Relaxed structures: NiBrI

Biaxial strain was applied to NiBrI in the (0001) plane. Positive strain is tensile. The atoms and the rest of the lattice relaxed, so that the only stress is the imposed one.

NiBrI (R3m), -1.5% biaxial strain in the (0001) plane, spin-polarized, relaxed in PBE+D3(BJ) (VASP):
{"group": "R3m", "cell": {"a": 3.727, "c": 18.459}, "sites": [["Br", "3a", 0, 0, 0.255], ["I", "3a", 0, 0, 0.7479], ["Ni", "3a", 0, 0, 0.9971]]}

NiBrI (R3m), +1.5% biaxial strain in the (0001) plane, spin-polarized, relaxed in PBE+D3(BJ) (VASP):
{"group": "R3m", "cell": {"a": 3.84, "c": 18.105}, "sites": [["Br", "3a", 0, 0, 0.2555], ["I", "3a", 0, 0, 0.7471], ["Ni", "3a", 0, 0, 0.9974]]}

NiBrI (R3m), +3% biaxial strain in the (0001) plane, spin-polarized, relaxed in PBE+D3(BJ) (VASP):
{"group": "R3m", "cell": {"a": 3.897, "c": 17.935}, "sites": [["Br", "3a", 0, 0, 0.2558], ["I", "3a", 0, 0, 0.7466], ["Ni", "3a", 0, 0, 0.9976]]}

NiBrI (R3m), +3% biaxial strain in the (0001) plane, other dimensions held, spin-polarized, relaxed in PBE+D3(BJ) (VASP):
{"group": "R3m", "cell": {"a": 3.897, "c": 18.277}, "sites": [["Br", "3a", 0, 0, 0.2569], ["I", "3a", 0, 0, 0.7455], ["Ni", "3a", 0, 0, 0.9976]]}
